Computed properties of K2In2I5Br (P1)

This crystal was built from KInCl3 (R3) by replacing Cl by I, then replacing 16.7% of the I by Br in an ordered pattern.

How was it computed?
Our DFT code relaxed the cell in HSE06, with our DFT code's soft PAW datasets, plane waves to 420 eV, Gaussian smearing of 0.02 eV. A copy was also relaxed with r2SCAN (our DFT code).

Computing times, on virtual CPUs of a shared AMD EPYC server
Method | k-points | One run
HSE06 (our DFT code) | 4×4×4 | 1.7 min on 6 CPUs
r2SCAN (our DFT code) | 4×4×4 | 2 min on 2 CPUs
r2SCAN+D3(BJ) (our DFT code) | 4×4×4 | 89 s on 1 CPU
SCAN+rVV10 (VASP) | 4×4×4 | not given
HISS+SOC (our DFT code) | 2×2×2 | 2.9 min on 4 CPUs
One run is the wall time to compute the 10-atom cell from scratch, at fixed geometry with those k-points, plus any analysis of its bands, orbitals and charges, which differs between methods. Semilocal runs correct the energies, forces and stresses of HISS+SOC (our DFT code) for a coarse k-mesh, and a single run's time leaves them out.

Spin-orbit coupling is left out of the properties listed below, though the crystal holds I. The formation energy's elemental references include the Br2 molecule and the I2 molecule.

Where are the atoms?
data_K2In2I5Br
_symmetry_space_group_name_H-M 'P1'
_symmetry_Int_Tables_number 1
_cell_length_a 8.304
_cell_length_b 8.427
_cell_length_c 8.623
_cell_angle_alpha 91.58
_cell_angle_beta 117.81
_cell_angle_gamma 118.51
loop_
_atom_site_label
_atom_site_fract_x
_atom_site_fract_y
_atom_site_fract_z
Br1 0.7213 0.1795 0.6932
I1 0.1478 0.9731 0.6593
I2 0.5046 0.5289 0.6646
I3 0.7132 0.0816 0.1397
I4 0.4978 0.4266 0.1371
I5 0.0571 0.6329 0.1425
K1 0.993 0.9986 0.9819
K2 0.9971 0.4898 0.5346
In1 0.5814 0.7987 0.3792
In2 0.6022 0.2979 0.8911

What does the calculation predict?
Property | Method and value
Band gap (eV) | HSE06 gives 1.47, r2SCAN gives 0.88
Formation energy (eV/atom) | HSE06 gives −1.102, r2SCAN gives −1.209
Volume per atom (Å³) | HSE06 gives 44.41, r2SCAN gives 43.38

In HSE06 the gap is indirect. The machine-learned potential PET-OMAD-S+D3(BJ) disagrees on the volume per atom, giving 38.37 Å³. PBEsol in our DFT code disagrees on the band gap, giving 0.35 eV.

What is known of its stability?
At 0 K, the machine-learned potential PET-OMAD-S+D3(BJ) finds a vibration that is very soft or unstable. Its HSE06 energy of mixing from KInI3 and KInBr3 in the R3 structure is +4 meV/atom.